Relaxed structures: SNF

Hydrostatic pressure was applied to SNF. The atoms and the lattice relaxed at each pressure.

SNF (P-421c), relaxed in r2SCAN+D3(BJ) (VASP) (doubtful: two programs disagree under rev-vdW-DF2):
{"group": "P-42_1c", "cell": {"a": 9.029, "c": 4.132}, "sites": [["F", "8e", 0.0204, 0.3318, 0.2974], ["N", "8e", 0.1176, 0.13, 0.6688], ["S", "8e", 0.0257, 0.7865, 0.5823]]}

SNF (P-421c), relaxed in rev-vdW-DF2 (VASP) (doubtful: two programs disagree under rev-vdW-DF2):
{"group": "P-42_1c", "cell": {"a": 9.143, "c": 4.149}, "sites": [["F", "8e", 0.0175, 0.332, 0.298], ["N", "8e", 0.1163, 0.1296, 0.6708], ["S", "8e", 0.0268, 0.788, 0.5863]]}

SNF (P-421c), relaxed in vdW-DF2 (SIESTA):
{"group": "P-42_1c", "cell": {"a": 9.156, "c": 4.137}, "sites": [["F", "8e", 0.0161, 0.3424, 0.2724], ["N", "8e", 0.12, 0.1349, 0.6871], ["S", "8e", 0.0248, 0.7806, 0.5936]]}

SNF (P-421c), at 1 GPa, relaxed in r2SCAN+D3(BJ) (VASP) (doubtful: two programs disagree under rev-vdW-DF2):
{"group": "P-42_1c", "cell": {"a": 8.915, "c": 4.043}, "sites": [["F", "8e", 0.0201, 0.3351, 0.2932], ["N", "8e", 0.1181, 0.1315, 0.6738], ["S", "8e", 0.0272, 0.7845, 0.5841]]}

SNF (P-421c), at 1 GPa, relaxed in rev-vdW-DF2 (VASP) (doubtful: two programs disagree under rev-vdW-DF2):
{"group": "P-42_1c", "cell": {"a": 9.012, "c": 4.049}, "sites": [["F", "8e", 0.0174, 0.3355, 0.2929], ["N", "8e", 0.1169, 0.1313, 0.6765], ["S", "8e", 0.0285, 0.7858, 0.5884]]}

SNF (P-421c), at 2 GPa, relaxed in r2SCAN+D3(BJ) (VASP) (doubtful: two programs disagree under rev-vdW-DF2):
{"group": "P-42_1c", "cell": {"a": 8.834, "c": 3.979}, "sites": [["F", "8e", 0.0198, 0.337, 0.2895], ["N", "8e", 0.1181, 0.1327, 0.6779], ["S", "8e", 0.0287, 0.7831, 0.585]]}

SNF (P-421c), at 2 GPa, relaxed in rev-vdW-DF2 (VASP) (doubtful: two programs disagree under rev-vdW-DF2):
{"group": "P-42_1c", "cell": {"a": 8.919, "c": 3.98}, "sites": [["F", "8e", 0.0175, 0.3378, 0.2894], ["N", "8e", 0.1172, 0.1324, 0.6807], ["S", "8e", 0.0298, 0.7843, 0.5899]]}

SNF (P-421c), at 3 GPa, relaxed in r2SCAN+D3(BJ) (VASP) (doubtful: two programs disagree under rev-vdW-DF2):
{"group": "P-42_1c", "cell": {"a": 8.767, "c": 3.927}, "sites": [["F", "8e", 0.0198, 0.3386, 0.2868], ["N", "8e", 0.1181, 0.1335, 0.6813], ["S", "8e", 0.0299, 0.7821, 0.5859]]}

SNF (P-421c), at 3 GPa, relaxed in rev-vdW-DF2 (VASP) (doubtful: two programs disagree under rev-vdW-DF2):
{"group": "P-42_1c", "cell": {"a": 8.845, "c": 3.926}, "sites": [["F", "8e", 0.0177, 0.3394, 0.2861], ["N", "8e", 0.1173, 0.1333, 0.6845], ["S", "8e", 0.031, 0.7831, 0.5907]]}

SNF (P-421c), at 3 GPa, relaxed in vdW-DF2 (SIESTA):
{"group": "P-42_1c", "cell": {"a": 8.962, "c": 3.998}, "sites": [["F", "8e", 0.0173, 0.3456, 0.2657], ["N", "8e", 0.1203, 0.1364, 0.6954], ["S", "8e", 0.0281, 0.7786, 0.5967]]}
